Relaxed structures: TiZr2N3

One point defect at a time was put into TiZr2N3: N vacancy (next to 6 Zr); Zr vacancy; Ti vacancy. The perfect cell has 24 atoms. Its lattice was held, and the atoms relaxed.

A neutral N vacancy (next to 6 Zr) in TiZr2N3 (P-3m1), 24-atom cell, relaxed in PBE (Quantum ESPRESSO):
{"group": "P-3m1", "cell": {"a": 6.357, "c": 7.745}, "sites": [["N", "2d", "1/3", "2/3", 0.3452], ["N", "3e", 0, 0.5, 0], ["N", "6i", 0.1673, 0.3345, 0.6522], ["Ti", "1b", 0, 0, 0.5], ["Ti", "3f", 0, 0.5, 0.5], ["Zr", "2d", "1/3", "2/3", 0.8285], ["Zr", "6i", 0.1693, 0.3386, 0.1777]]}

A neutral Zr vacancy in TiZr2N3 (P-3m1), 24-atom cell, relaxed in PBE (Quantum ESPRESSO):
{"group": "P3m1", "cell": {"a": 6.357, "c": 7.745}, "sites": [["N", "1a", 0, 0, 0.6543], ["N", "1b", "1/3", "2/3", 0.0017], ["N", "1c", "2/3", "1/3", 0.3465], ["N", "3d", 0.0048, 0.5024, 0.6553], ["N", "3d", 0.1709, 0.3418, 0.3499], ["N", "3d", 0.3483, 0.1741, 0.9929], ["Ti", "1b", "1/3", "2/3", 0.5124], ["Ti", "3d", 0.3147, 0.1574, 0.4905], ["Zr", "1c", "2/3", "1/3", 0.8134], ["Zr", "3d", 0.1636, 0.3271, 0.8339], ["Zr", "3d", 0.5, 0, 0.1764]]}

A neutral Ti vacancy in TiZr2N3 (P-3m1), 24-atom cell, relaxed in PBE (Quantum ESPRESSO):
{"group": "P-3m1", "cell": {"a": 6.357, "c": 7.745}, "sites": [["N", "1a", 0, 0, 0], ["N", "2d", "1/3", "2/3", 0.3477], ["N", "3e", 0, 0.5, 0], ["N", "6i", 0.1744, 0.3489, 0.6607], ["Ti", "3f", 0, 0.5, 0.5], ["Zr", "2d", "1/3", "2/3", 0.836], ["Zr", "6i", 0.1638, 0.3276, 0.184]]}
